Relaxed structures: NbSi2C3

One point defect at a time was put into NbSi2C3: C vacancy (next to 2 Nb and 2 Si); Cu interstitial. The perfect cell has 30 atoms. Its lattice was held, and the atoms relaxed.

A neutral C vacancy (next to 2 Nb and 2 Si) in NbSi2C3 (I-4m2), 30-atom cell, relaxed in r2SCAN (VASP):
29
Lattice="0 -3.166 -6.332 0 -6.332 3.166 -6.9814 4.749 1.583" pbc="T T T"
C -0.011 -3.166 -6.311
Si -1.207 -3.143 -4.747
C -2.177 -1.465 -4.707
Nb -3.46 -4.761 -3.408
C -0.011 -6.332 -3.187
C -4.828 -3.178 -3.158
C -0.012 -3.169 -3.193
C -4.793 0 -3.166
Nb -3.443 -1.618 -3.058
C -2.11 -4.714 -1.692
Si -1.073 -6.273 -1.591
Si -5.898 -3.166 -1.583
Si -1.062 -3.166 -1.583
Si -5.891 -0.003 -1.599
C -2.11 -1.618 -1.474
Nb -3.443 -4.714 -0.108
C -4.828 -3.154 -0.008
C -0.012 -3.163 0.027
C -4.846 0.007 0.008
Nb -3.461 1.583 0
Nb -3.46 -1.571 0.242
C -2.177 -4.867 1.541
Si -1.073 -6.391 1.591
Si -5.899 -3.174 1.563
Si -1.207 -3.189 1.581
C -6.975 -1.583 1.583
Si -5.899 0.008 1.603
Si -5.891 3.169 1.599
C -4.846 -3.173 3.158

A neutral C vacancy (next to 2 Nb and 2 Si) in NbSi2C3 (I-4m2), 30-atom cell, relaxed in PBEsol (VASP):
29
Lattice="0 -3.1579 -6.3157 0 -6.3157 3.1579 -6.9667 4.7368 1.5789" pbc="T T T"
C -0.016 -3.158 -6.288
Si -1.215 -3.151 -4.732
C -2.183 -1.471 -4.69
Nb -3.445 -4.749 -3.391
C -0.016 -6.316 -3.185
C -0.011 -3.162 -3.188
C -4.775 0 -3.158
C -4.808 -3.181 -3.148
Nb -3.441 -1.615 -3.046
C -2.115 -4.702 -1.697
Si -1.074 -6.261 -1.588
Si -5.887 -3.158 -1.579
Si -1.057 -3.158 -1.579
Si -5.874 -0.006 -1.595
C -2.115 -1.614 -1.461
Nb -3.441 -4.701 -0.112
C -0.011 -3.154 0.03
C -4.808 -3.135 -0.01
C -4.824 -0.001 0.005
Nb -3.457 1.579 0
Nb -3.445 -1.567 0.233
C -2.183 -4.845 1.532
Si -1.074 -6.37 1.588
Si -5.88 -3.165 1.559
Si -1.215 -3.165 1.574
C -6.961 -1.579 1.579
Si -5.88 0.007 1.599
Si -5.874 3.164 1.595
C -4.824 -3.157 3.152

A neutral Cu interstitial in NbSi2C3 (I-4m2), 30-atom cell, relaxed in r2SCAN (VASP):
{"group": "I-4", "cell": {"a": 7.079, "c": 13.963}, "sites": [["C", "2a", 0, 0, 0], ["C", "4e", 0, 0, 0.3537], ["C", "8g", 0.0972, 0.6885, 0.1492], ["C", "8g", 0.1041, 0.7004, 0.4995], ["C", "8g", 0.107, 0.6915, 0.8464], ["Cu", "2d", 0, 0.5, 0.75], ["Nb", "2c", 0, 0.5, 0.25], ["Nb", "8g", 0.0958, 0.1689, 0.7608], ["Si", "4f", 0, 0.5, 0.572], ["Si", "8g", 0.0965, 0.1969, 0.4248], ["Si", "8g", 0.1037, 0.1972, 0.0793]]}

A neutral Cu interstitial in NbSi2C3 (I-4m2), 30-atom cell, relaxed in PBEsol (VASP):
{"group": "I-4", "cell": {"a": 7.061, "c": 13.933}, "sites": [["C", "2a", 0, 0, 0], ["C", "4e", 0, 0, 0.3521], ["C", "8g", 0.0942, 0.691, 0.1477], ["C", "8g", 0.0999, 0.6991, 0.8434], ["C", "8g", 0.1036, 0.7011, 0.5007], ["Cu", "2d", 0, 0.5, 0.75], ["Nb", "2c", 0, 0.5, 0.25], ["Nb", "8g", 0.1117, 0.1726, 0.7532], ["Si", "4f", 0, 0.5, 0.5737], ["Si", "8g", 0.097, 0.2011, 0.4245], ["Si", "8g", 0.1032, 0.1969, 0.0781]]}
